Magnetic moments of Ta2V2Ni2C (I-4m2)

The starting structure is that of Ti2Ta2Ni2C (I-4m2), with Ti replaced by V.

Method
VASP relaxed the atoms and the lattice in PBE, with PBE PAW potentials (C, V_pv, Ni_pv, Ta_pv), a 520 eV cutoff, Gaussian smearing of 0.1 eV and 5×5×5 k-points along the computed cell's own vectors. The spins are collinear and spin–orbit coupling is left out, so no moment has an orbital part. An atom's moment is the part within a sphere round it, so the atoms' moments needn't add up to the cell's.

Computing times, on virtual CPUs of a shared Intel Xeon server
Method | k-points | Work | Runs | Total CPU time
PBE (VASP) | 5×5×5 | 1 cell of 28 atoms, relaxed | 3 | 6.1 h
A total includes any relaxation, mostly from another method's geometry, and further runs for band edges, spin states, other properties or references, whose cells and meshes can differ.

The PBE formation energy is against the pure elements, each relaxed by the same method, and has no fitted corrections. In a test on known compounds, such values lay typically 0.05 eV per atom from measured enthalpies, and over 0.18 in one case of ten. It doesn't show whether the crystal is stable against other compounds.

Results
Property | Method and value
Net spin moment of the 28-atom cell | PBE gives 0.00 μB
Formation energy | PBE gives −0.381 eV/atom
Volume | PBE gives 12.90 Å³ per atom

In PBE the state given has no atom with a moment of 0.1 μB or more, and no gap or one of under 0.1 eV. Its spins started with sizes of 2.5 μB on V and 1.5 μB on Ni. The crystal was relaxed from a start with parallel spins. No antiparallel start was tried, and one might keep its moments. The relaxation kept the symmetry of the atoms and their starting spins. Any distortions of under 0.02 Å were then averaged out.

Structure
The crystal is tetragonal (I-4m2). Its 28-atom cell in POSCAR format:
Ta2V2Ni2C
1.0
-4.0127 4.0127 5.6063
4.0127 -4.0127 5.6063
4.0127 4.0127 -5.6063
C V Ni Ta
4 8 8 8
Direct
0.618 0.8672 0.2493
0.6313 0.382 0.2493
0.1328 0.382 0.7507
0.618 0.3687 0.7507
0.1237 0.3744 0.2507
0.127 0.8763 0.2507
0.6256 0.8763 0.7493
0.1237 0.873 0.7493
0.6815 0.6815 0.363
0.3185 0.3185 0.637
0.3185 0.6815 0
0.6815 0.3185 0
0.9202 0.7633 0.8431
0.9229 0.0798 0.8431
0.2367 0.0798 0.1569
0.9202 0.0771 0.1569
0.3297 0.9903 0.6606
0.3308 0.6703 0.6606
0.0097 0.6703 0.3394
0.3297 0.6692 0.3394
0.3169 0.3169 0
0.6831 0.6831 0
0.5623 0.0623 0.1245
0.9377 0.4377 0.8755
0.9377 0.0623 0.5
0.5623 0.4377 0.5
0.9441 0.4441 0.5
0.5559 0.0559 0.5

Spin moments in μB, in the same order of atoms:
PBE: 0.00 0.00 0.00 0.00 0.00 0.00 0.00 0.00 0.00 0.00 0.00 0.00 0.00 0.00 0.00 0.00 0.00 0.00 0.00 0.00 0.00 0.00 0.00 0.00 0.00 0.00 0.00 0.00